Relaxed structures: Mn2Ge

The amount of Ag in Mn2Ge was varied, by putting it in place of one Mn atom (11-fold site) in cells of 36, 18 and 6 atoms. In each cell the atoms and the lattice relaxed.

Mn2Ge (P63/mmc), spin-polarized, relaxed in vdW-DF-cx (VASP):
{"group": "P6_3/mmc", "cell": {"a": 4.137, "c": 5.008}, "sites": [["Ge", "2d", "1/3", "2/3", 0.75], ["Mn", "2a", 0, 0, 0], ["Mn", "2c", "1/3", "2/3", 0.25]]}

Mn2Ge (P63/mmc), spin-polarized, relaxed in HSE12s (our DFT code) (doubtful):
{"group": "P6_3/mmc", "cell": {"a": 4.612, "c": 5.888}, "sites": [["Ge", "2d", "1/3", "2/3", 0.75], ["Mn", "2a", 0, 0, 0], ["Mn", "2c", "1/3", "2/3", 0.25]]}

Ag substituting for Mn (11-fold site) in Mn2Ge (P63/mmc), 4.17% Ag, spin-polarized, relaxed in r2SCAN (our DFT code):
{"group": "P-62m", "cell": {"a": 7.422, "c": 10.702}, "sites": [["Ag", "1b", 0, 0, 0.5], ["Ge", "2e", 0, 0, 0.2395], ["Ge", "3f", 0, 0.6669, 0], ["Ge", "3g", 0, 0.6554, 0.5], ["Ge", "4h", "1/3", "2/3", 0.2476], ["Mn", "1a", 0, 0, 0], ["Mn", "2c", "1/3", "2/3", 0], ["Mn", "2d", "1/3", "2/3", 0.5], ["Mn", "6i", 0, 0.3329, 0.125], ["Mn", "6i", 0, 0.3358, 0.3725], ["Mn", "6i", 0, 0.6659, 0.2461]]}

Ag substituting for Mn (11-fold site) in Mn2Ge (P63/mmc), 4.17% Ag, spin-polarized, relaxed in PBEsol (our DFT code):
{"group": "P-62m", "cell": {"a": 7.139, "c": 10.042}, "sites": [["Ag", "1a", 0, 0, 0], ["Ge", "2e", 0, 0, 0.2612], ["Ge", "3f", 0, 0.6556, 0], ["Ge", "3g", 0, 0.6672, 0.5], ["Ge", "4h", "1/3", "2/3", 0.2508], ["Mn", "1b", 0, 0, 0.5], ["Mn", "2c", "1/3", "2/3", 0], ["Mn", "2d", "1/3", "2/3", 0.5], ["Mn", "6i", 0, 0.3331, 0.376], ["Mn", "6i", 0, 0.3363, 0.1291], ["Mn", "6i", 0, 0.6648, 0.2503]]}

Ag substituting for Mn (11-fold site) in Mn2Ge (P63/mmc), 8.33% Ag, spin-polarized, relaxed in r2SCAN (our DFT code):
{"group": "R32", "cell": {"a": 7.495, "c": 16.188}, "sites": [["Ag", "3a", 0, 0, 0], ["Ge", "3b", 0, 0, 0.5], ["Ge", "6c", 0, 0, 0.1733], ["Ge", "9d", 0, 0.3444, 0], ["Mn", "6c", 0, 0, 0.3397], ["Mn", "9e", 0, 0.331, 0.5], ["Mn", "18f", 0.0005, 0.6727, 0.7517]]}

Ag substituting for Mn (11-fold site) in Mn2Ge (P63/mmc), 8.33% Ag, spin-polarized, relaxed in PBEsol (our DFT code):
{"group": "R32", "cell": {"a": 7.16, "c": 15.178}, "sites": [["Ag", "3a", 0, 0, 0], ["Ge", "3b", 0, 0, 0.5], ["Ge", "6c", 0, 0, 0.1771], ["Ge", "9d", 0, 0.3447, 0], ["Mn", "6c", 0, 0, 0.342], ["Mn", "9e", 0, 0.3302, 0.5], ["Mn", "18f", 0.0012, 0.67, 0.2479]]}

Ag substituting for Mn (11-fold site) in Mn2Ge (P63/mmc), 25% Ag, spin-polarized, relaxed in r2SCAN (our DFT code):
6
Lattice="4.4378 0 0 -2.2189 3.8432 0 0 0 5.6667" pbc="T T T"
Ge 2.219 1.281 1.417
Ag 0 2.562 1.417
Mn 0 0 2.885
Mn 2.219 1.281 4.25
Ge 0 2.562 4.25
Mn 0 0 5.615

Ag substituting for Mn (11-fold site) in Mn2Ge (P63/mmc), 25% Ag, spin-polarized, relaxed in PBEsol (our DFT code) (doubtful):
6
Lattice="4.2547 0 0 -2.1274 3.6847 0 0 0 5.3151" pbc="T T T"
Ge 2.127 1.228 1.329
Ag 0 2.456 1.329
Mn 0 0 2.728
Mn 2.127 1.228 3.986
Ge 0 2.456 3.986
Mn 0 0 5.245

Ag substituting for Mn (11-fold site) in Mn2Ge (P63/mmc), 25% Ag, spin-polarized, relaxed in HSE06 (our DFT code):
6
Lattice="4.4976 0 0 -2.2488 3.895 0 0 0 5.9697" pbc="T T T"
Mn 0 0 0.008
Ge 2.249 1.298 1.492
Ag 0 2.597 1.492
Mn 0 0 2.976
Mn 2.249 1.298 4.477
Ge 0 2.597 4.477

Ag substituting for Mn (11-fold site) in Mn2Ge (P63/mmc), 25% Ag, spin-polarized, relaxed in HSE12s (our DFT code):
6
Lattice="4.5295 0 0 -2.2648 3.9227 0 0 0 6.1736" pbc="T T T"
Mn 0 0 0.039
Ge 2.265 1.308 1.543
Ag 0 2.615 1.543
Mn 0 0 3.048
Mn 2.265 1.308 4.63
Ge 0 2.615 4.63
